Relaxed structures: Ge3Si3N8

In Ge3Si3N8, one Ge atom in 6 (site 3 of 3) was replaced by Ga, In or Sb. All runs used one cell of 28 atoms, in which the atoms and the lattice relaxed.

Ga substituting for Ge (site 3 of 3) in Ge3Si3N8 (Pm), 1 in 6, relaxed in PBEsol (Quantum ESPRESSO):
28
Lattice="0 -5.9872 0 7.838 0 -0.0275 3.8951 2.9936 6.8397" pbc="T T T"
N 5.293 -2.969 0.152
N 5.293 -0.024 0.152
Ga 5.331 -4.49 1.207
Ge 5.343 -1.497 1.166
Si 2.232 -4.49 1.624
Si 2.244 -1.497 1.612
N 1.409 -2.983 2.067
N 1.409 -0.011 2.067
N 3.806 -4.49 2.331
N 6.885 -4.49 2.309
N 3.859 -1.497 2.298
N 6.838 -1.497 2.28
Si 7.633 -2.998 2.745
Si 7.633 0.004 2.745
Si 4.145 -1.497 4.019
Si 4.132 1.497 4.017
N 4.942 -2.994 4.478
N 7.824 -2.971 4.485
N 4.942 0.001 4.478
N 7.824 -0.022 4.485
N 10.424 -1.497 4.731
N 10.423 1.497 4.743
Ge 9.513 -2.997 5.223
Ge 9.513 0.003 5.223
Ge 6.388 -2.99 5.655
Ge 6.388 -0.004 5.655
N 6.291 -1.497 6.715
N 6.306 1.497 6.707

In substituting for Ge (site 3 of 3) in Ge3Si3N8 (Pm), 1 in 6, relaxed in PBEsol (Quantum ESPRESSO):
28
Lattice="0 -6.0347 0 7.9143 0 -0.0468 3.9164 3.0173 6.8803" pbc="T T T"
N 5.249 -2.916 0.07
N 5.249 -0.101 0.07
Ge 5.397 -1.509 1.149
In 5.362 -4.526 1.25
Si 2.208 -4.526 1.628
Si 2.29 -1.509 1.594
N 1.429 -2.983 2.059
N 1.429 -0.034 2.059
N 3.908 -1.509 2.301
N 6.913 -1.509 2.254
N 3.718 -4.526 2.441
N 7.087 -4.526 2.351
Si 7.744 -2.996 2.747
Si 7.744 -0.021 2.747
Si 4.177 -1.509 4.04
Si 4.139 1.509 4.096
N 4.981 -3.018 4.505
N 7.896 -2.957 4.489
N 7.896 -0.061 4.489
N 4.981 0 4.505
N 10.528 -1.509 4.757
N 10.521 1.509 4.814
Ge 9.592 -3.024 5.215
Ge 9.592 0.007 5.215
Ge 6.455 -3.01 5.675
Ge 6.455 -0.008 5.675
N 6.345 1.509 6.719
N 6.344 -1.509 6.754

Sb substituting for Ge (site 3 of 3) in Ge3Si3N8 (Pm), 1 in 6, relaxed in PBEsol (Quantum ESPRESSO):
28
Lattice="0 -6.0223 0 8.0701 0 -0.0394 4.0003 3.0111 6.7743" pbc="T T T"
N 5.339 -2.974 0.128
N 5.339 -0.037 0.128
Ge 5.49 -1.506 1.184
Sb 5.43 -4.517 1.376
Si 2.206 -4.517 1.595
Si 2.393 -1.506 1.576
N 1.493 -2.948 2.026
N 1.493 -0.063 2.026
N 7.409 -4.517 2.087
N 7.084 -1.506 2.16
N 3.997 -1.506 2.288
N 3.686 -4.517 2.449
Si 7.954 -2.977 2.655
Si 7.954 -0.034 2.655
Si 4.236 -1.506 4.01
Si 4.169 1.506 4.095
N 8.043 -2.979 4.393
N 8.043 -0.032 4.393
N 5.052 -3.02 4.464
N 5.052 0.009 4.464
N 10.718 -1.506 4.703
N 10.71 1.506 4.846
Ge 9.736 -3.005 5.117
Ge 9.736 -0.006 5.117
Ge 6.587 -3.008 5.559
Ge 6.587 -0.003 5.559
N 6.5 -1.506 6.634
N 6.548 1.506 6.604
